Relaxed structures: Ga2AlN2As

Films of Ga2AlN2As with (100) faces were cut to different thicknesses. Each has the bulk's composition, and bare surfaces. Indices refer to the conventional cell of the ordered crystal (Imm2). On the tetragonal axes of the simpler crystal in which Al and Ga aren't told apart, (100) is of the type {100}. The in-plane lattice was held at the bulk's, and all atoms relaxed.

The (100) surface of Ga2AlN2As (Imm2), 3.4 Å film, relaxed in r2SCAN:
12
Lattice="3.4724 0 0 0 14.4058 0 0 0 14.7085" pbc="T T F"
As 0 10.994 4.489
Al 1.736 12.066 5.611
Ga 0 9.178 6.027
N 1.736 8.506 6.522
N 1.736 13.503 6.688
Ga 0 14.181 7.149
Ga 1.736 6.978 7.559
N 0 6.3 8.02
N 0 1.303 8.187
Ga 1.736 1.975 8.681
Al 0 4.863 9.097
As 1.736 3.791 10.22

The (100) surface of Ga2AlN2As (Imm2), 3.4 Å film, relaxed in PBEsol:
12
Lattice="3.4537 0 0 0 14.578 0 0 0 14.7085" pbc="T T F"
As 0 11.118 4.5
Al 1.727 12.197 5.664
Ga 0 9.307 6.06
N 1.727 8.625 6.552
N 1.727 13.65 6.729
Ga 0 14.349 7.169
Ga 1.727 7.06 7.54
N 0 6.361 7.98
N 0 1.336 8.157
Ga 1.727 2.018 8.649
Al 0 4.908 9.045
As 1.727 3.829 10.208

The (100) surface of Ga2AlN2As (Imm2), 5.1 Å film, relaxed in r2SCAN:
18
Lattice="3.4724 0 0 0 14.4058 0 0 0 16.4171" pbc="T T F"
As 0 10.757 5.943
N 0 0.942 6.563
Ga 1.736 1.777 6.626
N 0 6.432 6.657
Al 1.736 12.087 6.743
Ga 1.736 7.23 6.773
As 1.736 3.688 8.209
Al 0 5.36 8.209
N 1.736 8.58 8.209
Ga 0 9.62 8.209
N 1.736 13.251 8.209
Ga 0 14.304 8.209
Ga 1.736 7.23 9.644
Al 1.736 12.087 9.674
Ga 1.736 1.777 9.791
N 0 6.432 9.76
N 0 0.942 9.854
As 0 10.757 10.474

The (100) surface of Ga2AlN2As (Imm2), 5.1 Å film, relaxed in PBEsol:
18
Lattice="3.4537 0 0 0 14.578 0 0 0 16.4171" pbc="T T F"
As 0 10.857 5.927
N 0 0.927 6.547
N 0 6.525 6.639
Ga 1.727 1.771 6.652
Ga 1.727 7.332 6.778
Al 1.727 12.24 6.753
As 1.727 3.717 8.209
Al 0 5.484 8.209
N 1.727 8.703 8.209
Ga 0 9.737 8.209
N 1.727 13.414 8.209
Ga 0 14.487 8.209
Ga 1.727 7.332 9.639
Al 1.727 12.24 9.664
Ga 1.727 1.771 9.765
N 0 6.525 9.778
N 0 0.927 9.87
As 0 10.857 10.49

The (100) surface of Ga2AlN2As (Imm2), 6.8 Å film, relaxed in r2SCAN:
24
Lattice="3.4724 0 0 0 14.4058 0 0 0 18.1256" pbc="T T F"
As 0 10.847 6.182
N 0 6.573 6.517
N 0 0.736 6.637
Ga 1.736 1.551 6.56
Ga 1.736 7.323 6.726
Al 1.736 12.054 7.187
As 1.736 3.641 7.731
Al 0 5.256 7.819
N 1.736 8.478 8.278
Ga 0 9.534 8.26
Ga 0 14.353 8.39
N 1.736 13.291 8.559
N 0 6.088 9.567
Ga 1.736 7.15 9.736
N 0 1.275 9.848
Ga 1.736 2.331 9.866
Al 1.736 12.459 10.307
As 0 10.844 10.394
Al 0 4.851 10.939
Ga 0 0.12 11.4
N 1.736 7.939 11.489
Ga 0 8.754 11.565
N 1.736 13.776 11.608
As 1.736 3.644 11.944

The (100) surface of Ga2AlN2As (Imm2), 6.8 Å film, relaxed in PBEsol:
24
Lattice="3.4537 0 0 0 14.578 0 0 0 18.1256" pbc="T T F"
As 0 10.964 6.182
N 0 6.649 6.493
N 0 0.743 6.649
Ga 1.727 1.568 6.577
Ga 1.727 7.411 6.732
Al 1.727 12.187 7.233
As 1.727 3.682 7.734
Al 0 5.336 7.804
N 1.727 8.585 8.273
Ga 0 9.646 8.264
Ga 0 14.525 8.401
N 1.727 13.461 8.577
N 0 6.172 9.549
Ga 1.727 7.236 9.725
N 0 1.296 9.853
Ga 1.727 2.357 9.861
Al 1.727 12.625 10.322
As 0 10.971 10.391
Al 0 4.898 10.893
Ga 0 0.122 11.394
N 1.727 8.032 11.477
Ga 0 8.857 11.548
N 1.727 13.938 11.633
As 1.727 3.675 11.944
